Crystal record: Ga3AlN3Sb (P3m1)

This crystal was derived from Ga3AlN3P (P3m1; itself made from GaN by substitution) by replacing P by Sb.

VASP relaxed the cell in PBE, with PBE PAW potentials (N, Al, Ga_d, Sb), a 520 eV cutoff, Gaussian smearing of 0.1 eV. A copy was also relaxed with the machine-learned potential PET-OMAD-S.

Computing times, on virtual CPUs of a shared server
Method | k-points | One run
PBE (VASP) | 13×13×3 | 4.1 min on 2 CPUs
r2SCAN (VASP) | 13×13×3 | 11 min on 2 CPUs
PET-OMAD-S | n/a | under 1 s on 1 CPU
One run is the wall time to compute the 8-atom cell from scratch, at fixed geometry with those k-points, plus any analysis of its bands, orbitals and charges, which differs between methods.

An atom moved by 1.1 Å as the cell relaxed, so its bonds may not be those that it was built with. The cell's proportions changed by 32% as it relaxed. A machine-learned potential finds that this structure, once disturbed, distorts and gains at least 25 meV per atom. The density of states is a broadened average over interpolated bands, and can be 20% or more from the value at the Fermi level itself.

Property | Method and value
Formation energy (eV/atom) | PBE gives −0.256, PET-OMAD-S gives −0.369
Volume per atom (Å³) | PBE gives 15.49, PET-OMAD-S gives 14.52
Density of states at E_F (states/eV per atom) | PBE gives 0.15

It has no band gap in PBE. Local-orbital LDA in the program CP2K disagrees on the formation energy, giving −0.510 eV/atom.

At 0 K, PET-OMAD-S finds it unstable against strain.

The crystal is trigonal (P3m1). Its primitive cell in POSCAR format:
Ga3AlN3Sb
1.0
-1.596 2.7643 0
-1.596 -2.7643 0
0 0 14.0431
N Al Sb Ga
3 1 1 3
Direct
0.6667 0.3333 0.3747
0.3333 0.6667 0.1872
0.6667 0.3333 0.9994
0.6667 0.3333 0.8631
0.3333 0.6667 0.6188
0.6667 0.3333 0.235
0.3333 0.6667 0.4244
0.3333 0.6667 0.0474